Trigonal ZnSiBi2 from first principles

The starting structure is that of AlSb (F-43m), with Al replaced by equal parts of Zn and Si and Sb replaced by Bi in one ordered arrangement.

We optimised the atoms and lattice with plane-wave PBE, keeping the symmetry. We then ran r2SCAN+SOC on the result. For comparison we relaxed it with the machine-learned potential PET-MAD-S 1.6.

Computing times, on virtual CPUs of a shared Intel Xeon (Granite Rapids) server
Method | k-points | One run
PBE | 11×11×11 | 2.7 min on 2 CPUs
r2SCAN+SOC | 11×11×11 | 10 min on 2 CPUs
PET-MAD-S 1.6 | n/a | under 1 s on 1 CPU
One run is the wall time to compute the 4-atom cell from scratch, at fixed geometry with those k-points, plus any analysis of its bands, orbitals and charges, which differs between methods.

The density of states is a broadened average over interpolated bands, and can be 20% or more from the value at the Fermi level itself. The Fermi velocity is from interpolated bands, which at times puts it 10 to 20% too low.

Trigonal, R3m (No. 160, hexagonal axes), with a = 4.510 Å, c = 21.759 Å
Si 3a (0, 0, 0.5065)
Zn 3a (0, 0, 0.9910)
Bi 3a (0, 0, 0.6302), 3a (0, 0, 0.1223)

Property | PBE | r2SCAN+SOC | PET-MAD-S 1.6
Formation energy (eV/atom) | 0.252 | n/a | 0.213
Volume per atom (Å³) | 31.94 | n/a | 30.99
Bulk modulus (GPa) | n/a | n/a | 42
Density of states at E_F (states/eV per atom) | 0.27 | 0.21 | n/a
Mean Fermi velocity (10⁵ m/s) | 4.9 | 4.8 | n/a

It has no band gap in PBE.

At 0 K, PET-MAD-S 1.6 finds no imaginary vibration in a supercell of 16 atoms. In PBE it is unstable against its elements.